Relaxed structures: Sr2Au2Ge3

In Sr2Au2Ge3, one Ge atom in 12 (9-fold site) was replaced by Si, Zn or As. All runs used one cell of 28 atoms, in which the atoms and the lattice relaxed.

Sr2Au2Ge3 (P21/m), relaxed in HSE06:
{"group": "P2_1/m", "cell": {"a": 4.649, "b": 7.145, "c": 10.0, "beta": 103.31}, "sites": [["Au", "4f", 0.3189, 0.0549, 0.634], ["Ge", "2e", 0.2278, 0.75, 0.4566], ["Ge", "4f", 0.4445, 0.5775, 0.8874], ["Sr", "2e", 0.0595, 0.75, 0.1204], ["Sr", "2e", 0.1588, 0.25, 0.3193]]}

Si substituting for Ge (9-fold site) in Sr2Au2Ge3 (P21/m), 1 in 12, relaxed in r2SCAN:
28
Lattice="-4.6304 -0.0034 -7.1254 -4.6304 -0.0034 7.1254 2.3222 9.7194 0" pbc="T T T"
Ge -2.31 5.283 -5.348
Sr -2.307 8.548 -5.338
Sr -4.631 3.101 -5.228
Au -4.622 6.242 -4.07
Au -2.178 3.573 -3.163
Ge -4.62 8.644 -3.016
Ge 0.008 8.596 -3.015
Sr -4.621 1.169 -1.781
Ge -4.627 4.411 -1.781
Sr -2.365 6.621 -1.781
Ge -4.62 8.644 -0.547
Ge 0.008 8.596 -0.548
Au -7.091 3.568 -0.402
Au -2.178 3.573 -0.399
Au 0.011 6.02 0.257
Ge -2.312 1.088 0.546
Au -4.622 6.242 0.507
Ge -6.955 1.113 0.553
Sr -4.631 3.101 1.665
Ge -2.31 5.283 1.785
Sr -2.307 8.548 1.776
Ge -6.942 1.085 3.017
Ge -2.324 1.116 3.01
Au -4.619 6.017 3.306
Au -2.46 3.571 3.965
Sr -4.642 1.163 5.344
Si -4.628 4.443 5.344
Sr -2.25 6.618 5.344

Si substituting for Ge (9-fold site) in Sr2Au2Ge3 (P21/m), 1 in 12, relaxed in PBEsol:
28
Lattice="-4.5732 -0.0028 -7.0777 -4.5732 -0.0028 7.0777 2.2925 9.6094 0" pbc="T T T"
Ge -2.281 5.222 -5.311
Sr -2.28 8.46 -5.303
Sr -4.574 3.042 -5.202
Au -4.565 6.118 -4.007
Au -2.159 3.561 -3.144
Ge -4.564 8.526 -3.005
Ge 0.009 8.481 -3.007
Sr -4.566 1.148 -1.769
Ge -4.572 4.373 -1.769
Sr -2.321 6.57 -1.769
Ge -4.564 8.526 -0.533
Ge 0.009 8.481 -0.532
Au -6.996 3.557 -0.397
Au -2.159 3.561 -0.394
Au 0.011 5.949 0.282
Ge -6.871 1.118 0.538
Ge -2.282 1.096 0.531
Au -4.565 6.118 0.468
Sr -4.574 3.042 1.663
Ge -2.281 5.222 1.772
Sr -2.28 8.46 1.764
Ge -6.855 1.093 3.008
Ge -2.298 1.12 3.001
Au -4.563 5.946 3.257
Au -2.423 3.56 3.936
Sr -4.582 1.142 5.308
Si -4.572 4.395 5.308
Sr -2.238 6.567 5.308

Si substituting for Ge (9-fold site) in Sr2Au2Ge3 (P21/m), 1 in 12, relaxed in HSE06:
28
Lattice="-4.6361 -0.0039 -7.1347 -4.6361 -0.0039 7.1347 2.3263 9.7141 0" pbc="T T T"
Ge -2.312 5.281 -5.354
Sr -2.308 8.546 -5.344
Sr -4.636 3.096 -5.239
Au -4.625 6.217 -4.051
Au -2.187 3.577 -3.169
Ge -4.624 8.636 -3.018
Ge 0.011 8.593 -3.019
Sr -4.626 1.166 -1.784
Ge -4.633 4.414 -1.784
Sr -2.354 6.618 -1.784
Ge -4.624 8.636 -0.55
Ge 0.011 8.593 -0.549
Au -7.094 3.572 -0.401
Au -2.187 3.577 -0.398
Au 0.013 6.02 0.278
Ge -2.313 1.088 0.549
Au -4.625 6.217 0.484
Ge -6.967 1.11 0.553
Sr -4.636 3.096 1.671
Ge -2.312 5.281 1.787
Sr -2.308 8.546 1.777
Ge -6.949 1.084 3.019
Ge -2.331 1.114 3.014
Au -4.624 6.016 3.29
Au -2.458 3.576 3.968
Sr -4.647 1.163 5.351
Si -4.633 4.441 5.351
Sr -2.264 6.615 5.351

Zn substituting for Ge (9-fold site) in Sr2Au2Ge3 (P21/m), 1 in 12, relaxed in r2SCAN:
28
Lattice="-4.6334 -0.0048 -7.1868 -4.6334 -0.0048 7.1868 2.3267 9.6632 0" pbc="T T T"
Ge -2.311 5.241 -5.372
Sr -2.307 8.493 -5.389
Sr -4.633 3.079 -5.319
Au -4.612 6.061 -3.899
Au -2.199 3.572 -3.187
Ge 0.022 8.549 -3.029
Ge -4.643 8.563 -3.034
Sr -4.644 1.153 -1.797
Ge -4.628 4.367 -1.797
Sr -2.292 6.571 -1.797
Ge 0.022 8.549 -0.564
Ge -4.643 8.563 -0.559
Au -7.073 3.569 -0.401
Au -2.199 3.572 -0.406
Au -4.612 6.061 0.305
Au 0.011 6.204 0.504
Ge -6.935 1.087 0.557
Ge -2.33 1.081 0.563
Sr -4.633 3.079 1.726
Ge -2.311 5.241 1.779
Sr -2.307 8.493 1.795
Ge -6.963 1.077 3.031
Ge -2.302 1.092 3.036
Au -4.622 6.2 3.09
Au -2.439 3.574 3.995
Sr -4.633 1.144 5.39
Zn -4.627 4.356 5.39
Sr -2.319 6.559 5.39

Zn substituting for Ge (9-fold site) in Sr2Au2Ge3 (P21/m), 1 in 12, relaxed in PBEsol:
28
Lattice="-4.5701 -0.0039 -7.1458 -4.5701 -0.0039 7.1458 2.2931 9.5455 0" pbc="T T T"
Sr -2.277 8.393 -5.356
Sr -4.569 3.017 -5.316
Ge -2.278 5.18 -5.344
Au -4.558 5.982 -3.913
Au -2.206 3.55 -3.172
Ge -4.578 8.444 -3.028
Ge 0.018 8.423 -3.023
Sr -4.577 1.136 -1.786
Ge -4.567 4.326 -1.786
Sr -2.272 6.513 -1.786
Ge -4.578 8.444 -0.545
Ge 0.018 8.423 -0.55
Au -6.94 3.558 -0.396
Au -2.206 3.55 -0.401
Au -4.558 5.982 0.34
Au 0.017 6.046 0.449
Ge -6.845 1.096 0.544
Ge -2.295 1.085 0.548
Sr -4.569 3.017 1.743
Ge -2.278 5.18 1.771
Sr -2.277 8.393 1.783
Ge -6.865 1.081 3.024
Ge -2.275 1.1 3.029
Au -4.553 6.042 3.124
Au -2.37 3.562 3.969
Sr -4.573 1.145 5.359
Zn -4.565 4.354 5.359
Sr -2.28 6.507 5.359

Zn substituting for Ge (9-fold site) in Sr2Au2Ge3 (P21/m), 1 in 12, relaxed in HSE06:
28
Lattice="-4.6416 -0.005 -7.208 -4.6416 -0.005 7.208 2.3313 9.6606 0" pbc="T T T"
Sr -4.64 3.077 -5.355
Ge -2.314 5.242 -5.391
Sr -2.311 8.496 -5.404
Au -4.624 6.058 -3.904
Au -2.241 3.58 -3.2
Ge 0.018 8.543 -3.036
Ge -4.648 8.562 -3.041
Sr -4.654 1.151 -1.802
Ge -4.636 4.367 -1.802
Sr -2.3 6.572 -1.802
Ge 0.018 8.543 -0.568
Ge -4.648 8.562 -0.563
Au -7.046 3.576 -0.399
Au -2.241 3.58 -0.404
Au -4.624 6.058 0.3
Au 0.016 6.207 0.526
Ge -6.948 1.087 0.562
Ge -2.334 1.08 0.565
Sr -4.64 3.077 1.751
Ge -2.314 5.242 1.787
Sr -2.311 8.496 1.8
Ge -6.976 1.075 3.039
Ge -2.306 1.092 3.042
Au -4.626 6.202 3.078
Au -2.404 3.581 4.003
Sr -4.641 1.116 5.406
Zn -4.634 4.325 5.406
Sr -2.319 6.562 5.406

As substituting for Ge (9-fold site) in Sr2Au2Ge3 (P21/m), 1 in 12, relaxed in r2SCAN:
28
Lattice="-4.6481 -0.0017 -7.1967 -4.6481 -0.0017 7.1967 2.3275 9.7342 0" pbc="T T T"
Sr -4.644 3.154 -5.531
Ge -2.32 5.328 -5.398
Sr -2.32 8.602 -5.404
Au -4.649 6.079 -3.807
Au -2.458 3.533 -3.219
Ge -4.641 8.594 -3.027
Ge 0 8.684 -3.026
Sr -4.666 1.15 -1.799
Ge -4.651 4.399 -1.799
Sr -2.171 6.518 -1.799
Ge -4.641 8.594 -0.571
Ge 0 8.684 -0.573
Au -6.833 3.51 -0.377
Au -2.458 3.533 -0.38
Au -4.649 6.079 0.209
Ge -6.984 1.057 0.559
Ge -2.312 1.109 0.575
Au 0.002 6.475 0.682
Ge -2.32 5.328 1.799
Sr -2.32 8.602 1.806
Sr -4.644 3.154 1.933
Au -4.646 6.473 2.916
Ge -6.96 1.107 3.023
Ge -2.336 1.059 3.039
Au -2.185 3.512 3.976
Sr -4.63 1.159 5.398
As -4.648 4.241 5.398
Sr -2.478 6.518 5.398

As substituting for Ge (9-fold site) in Sr2Au2Ge3 (P21/m), 1 in 12, relaxed in PBEsol:
28
Lattice="-4.592 -0.0017 -7.1363 -4.592 -0.0017 7.1363 2.2995 9.6063 0" pbc="T T T"
Sr -4.59 3.071 -5.448
Sr -2.292 8.475 -5.355
Ge -2.292 5.242 -5.347
Au -4.586 5.986 -3.831
Au -2.403 3.522 -3.188
Ge -4.586 8.467 -3.016
Ge 0.005 8.545 -3.012
Sr -4.605 1.12 -1.784
Ge -4.595 4.346 -1.784
Sr -2.193 6.491 -1.784
Ge -4.586 8.467 -0.552
Ge 0.005 8.545 -0.556
Au -6.781 3.513 -0.375
Au -2.403 3.522 -0.38
Au -4.586 5.986 0.263
Ge -6.909 1.068 0.541
Ge -2.281 1.109 0.559
Au 0.001 6.272 0.586
Ge -2.292 5.242 1.779
Sr -2.292 8.475 1.787
Sr -4.59 3.071 1.88
Ge -6.873 1.107 3.009
Ge -2.317 1.07 3.028
Au -4.591 6.271 2.982
Au -2.189 3.515 3.944
Sr -4.582 1.165 5.352
As -4.585 4.28 5.352
Sr -2.393 6.5 5.352

As substituting for Ge (9-fold site) in Sr2Au2Ge3 (P21/m), 1 in 12, relaxed in HSE06:
28
Lattice="-4.653 -0.0019 -7.1982 -4.653 -0.0019 7.1982 2.3304 9.7264 0" pbc="T T T"
Sr -4.65 3.142 -5.518
Ge -2.322 5.322 -5.398
Sr -2.322 8.588 -5.404
Au -4.652 6.073 -3.83
Au -2.449 3.54 -3.219
Ge -4.647 8.589 -3.029
Ge 0.003 8.671 -3.026
Sr -4.671 1.146 -1.8
Ge -4.656 4.397 -1.8
Sr -2.191 6.527 -1.8
Ge -4.647 8.589 -0.57
Ge 0.003 8.671 -0.573
Au -6.852 3.521 -0.378
Au -2.449 3.54 -0.38
Au -4.652 6.073 0.231
Ge -6.991 1.058 0.56
Ge -2.315 1.104 0.574
Au 0.002 6.429 0.647
Ge -2.322 5.322 1.799
Sr -2.322 8.588 1.805
Sr -4.65 3.142 1.919
Ge -6.968 1.102 3.025
Ge -2.338 1.06 3.039
Au -4.651 6.427 2.952
Au -2.199 3.523 3.977
Sr -4.636 1.175 5.399
As -4.652 4.271 5.399
Sr -2.46 6.528 5.399
